Relaxed structures: CaPdIn4

One point defect at a time was put into CaPdIn4: Pd vacancy; In vacancy (next to 6 In); In vacancy (next to 3 Ca, 6 In and 3 Pd). The perfect cell has 24 atoms. Its lattice was held, and the atoms relaxed.

CaPdIn4 (P21/m), relaxed in r2SCAN:
{"group": "P2_1/m", "cell": {"a": 4.501, "b": 7.54, "c": 8.653, "beta": 105.08}, "sites": [["Ca", "2e", 0.3715, 0.75, 0.7438], ["In", "2a", 0, 0, 0], ["In", "2e", 0.4358, 0.25, 0.8696], ["In", "4f", 0.1833, 0.5496, 0.366], ["Pd", "2e", 0.2741, 0.25, 0.5479]]}

CaPdIn4 (P21/m), relaxed in PBEsol:
{"group": "P2_1/m", "cell": {"a": 4.472, "b": 7.454, "c": 8.594, "beta": 105.08}, "sites": [["Ca", "2e", 0.371, 0.75, 0.7427], ["In", "2a", 0, 0, 0], ["In", "2e", 0.4364, 0.25, 0.8712], ["In", "4f", 0.1826, 0.5489, 0.365], ["Pd", "2e", 0.2747, 0.25, 0.5488]]}

A neutral Pd vacancy in CaPdIn4 (P21/m), 24-atom cell, relaxed in r2SCAN:
23
Lattice="2.2506 -8.355 0 4.5013 0 7.5403 -4.5013 0 7.5403" pbc="T T T"
In 0.004 -3.05 3.361
In 2.274 -8.349 3.826
In 2.274 -5.277 4.169
In -0.018 -7.245 5.655
In 4.515 -6.96 5.655
Pd -0.003 -4.547 5.655
Ca -2.222 -2.105 5.655
Ca 2.218 -2.047 5.655
In -2.268 -5.303 7.14
In 2.274 -5.277 7.141
In 2.274 -8.349 7.485
In 4.481 -0.045 7.507
In 4.491 -3.182 7.821
In 0.004 -3.05 7.949
Ca 0.004 -6.258 9.403
Ca 4.505 -6.258 9.448
Pd -2.255 -3.805 9.411
Pd 2.246 -3.805 9.439
In -2.246 -1.114 9.441
In 2.255 -1.114 9.409
In -0.01 -3.182 11.03
In -0.02 -0.045 11.344
In 2.233 -5.303 11.71

A neutral Pd vacancy in CaPdIn4 (P21/m), 24-atom cell, relaxed in PBEsol:
23
Lattice="2.2359 -8.298 0 4.4719 0 7.4541 -4.4719 0 7.4541" pbc="T T T"
In 0.005 -3.023 3.319
In 2.264 -8.289 3.774
In 2.255 -5.248 4.117
In -0.017 -7.205 5.591
In 4.485 -6.906 5.591
Pd -0.004 -4.517 5.591
Ca -2.193 -2.091 5.591
Ca 2.192 -2.032 5.591
In -2.251 -5.276 7.064
In 2.255 -5.248 7.064
In 2.264 -8.289 7.407
In 4.446 -0.05 7.423
In 4.463 -3.167 7.697
In 0.005 -3.023 7.862
Ca 0.003 -6.208 9.296
Ca 4.475 -6.208 9.339
Pd -2.239 -3.775 9.304
Pd 2.233 -3.775 9.331
In -2.233 -1.098 9.321
In 2.239 -1.098 9.315
In -0.009 -3.167 10.938
In -0.026 -0.05 11.213
In 2.221 -5.276 11.571

A neutral In vacancy (next to 6 In) in CaPdIn4 (P21/m), 24-atom cell, relaxed in r2SCAN:
{"group": "P-1", "cell": {"a": 8.653, "b": 8.782, "c": 8.782, "alpha": 118.33, "beta": 97.66, "gamma": 97.66}, "sites": [["Ca", "2i", 0.2549, 0.6845, 0.4371], ["Ca", "2i", 0.2565, 0.1921, 0.9422], ["In", "1c", 0, 0.5, 0], ["In", "2i", 0.0007, 0.7492, 0.7556], ["In", "2i", 0.1262, 0.3807, 0.6475], ["In", "2i", 0.1315, 0.9158, 0.1827], ["In", "2i", 0.3603, 0.1124, 0.5643], ["In", "2i", 0.3614, 0.8138, 0.8675], ["In", "2i", 0.3657, 0.6173, 0.0682], ["In", "2i", 0.3711, 0.3183, 0.3664], ["Pd", "2i", 0.4483, 0.4848, 0.7377], ["Pd", "2i", 0.4579, 0.9904, 0.2383]]}

A neutral In vacancy (next to 6 In) in CaPdIn4 (P21/m), 24-atom cell, relaxed in PBEsol:
{"group": "P-1", "cell": {"a": 8.594, "b": 8.693, "c": 8.693, "alpha": 118.08, "beta": 97.69, "gamma": 97.69}, "sites": [["Ca", "2i", 0.2573, 0.6846, 0.4385], ["Ca", "2i", 0.259, 0.1918, 0.9433], ["In", "1c", 0, 0.5, 0], ["In", "2i", 0.001, 0.7461, 0.759], ["In", "2i", 0.1231, 0.374, 0.6448], ["In", "2i", 0.1277, 0.9168, 0.1881], ["In", "2i", 0.3594, 0.1111, 0.5655], ["In", "2i", 0.3605, 0.8136, 0.8671], ["In", "2i", 0.3642, 0.6166, 0.0683], ["In", "2i", 0.3693, 0.3184, 0.3659], ["Pd", "2i", 0.4467, 0.4843, 0.7373], ["Pd", "2i", 0.4552, 0.9905, 0.2379]]}

A neutral In vacancy (next to 3 Ca, 6 In and 3 Pd) in CaPdIn4 (P21/m), 24-atom cell, relaxed in r2SCAN:
23
Lattice="2.2506 -8.355 0 4.5013 0 7.5403 -4.5013 0 7.5403" pbc="T T T"
In 0.05 -3.097 3.409
In -0.014 -0.001 3.737
In 0.111 -7.208 5.609
In 4.395 -7.206 5.58
Ca 2.245 -2.167 5.613
Ca -2.252 -2.136 5.638
Pd -0.063 -4.543 5.69
Pd 4.566 -4.539 5.686
In 2.254 -5.277 7.035
In -2.254 -5.341 7.201
In 2.276 -8.337 7.609
In 4.463 -3.054 7.929
In 0.025 -3.045 7.925
Pd 2.245 -3.84 9.426
Pd -2.259 -3.724 9.356
In -2.252 -1.052 9.429
Ca -0.061 -6.182 9.518
Ca 4.576 -6.199 9.539
In 2.253 -1.143 9.462
In -0.062 -3.132 10.939
In 0.02 -0.037 11.365
In 2.255 -5.33 11.696
In -0.012 -0.009 14.978

A neutral In vacancy (next to 3 Ca, 6 In and 3 Pd) in CaPdIn4 (P21/m), 24-atom cell, relaxed in PBEsol:
23
Lattice="2.2359 -8.298 0 4.4719 0 7.4541 -4.4719 0 7.4541" pbc="T T T"
In 0.046 -3.069 3.374
In 2.222 -8.29 3.701
In 4.376 -7.173 5.52
In 0.1 -7.172 5.552
Pd -0.06 -4.518 5.622
Pd 4.535 -4.518 5.618
Ca 2.23 -2.159 5.556
Ca -2.238 -2.13 5.572
In 2.24 -5.246 6.947
In -2.238 -5.308 7.122
In 2.259 -8.277 7.526
In 0.018 -3.013 7.83
In 4.441 -3.025 7.833
Pd 2.232 -3.807 9.311
Pd -2.244 -3.709 9.268
In -2.243 -1.041 9.324
Ca -0.06 -6.131 9.403
Ca 4.546 -6.147 9.421
In 2.244 -1.122 9.351
In -0.056 -3.1 10.818
In 0.019 -0.038 11.228
In 2.24 -5.303 11.554
In -0.013 -0.01 14.812
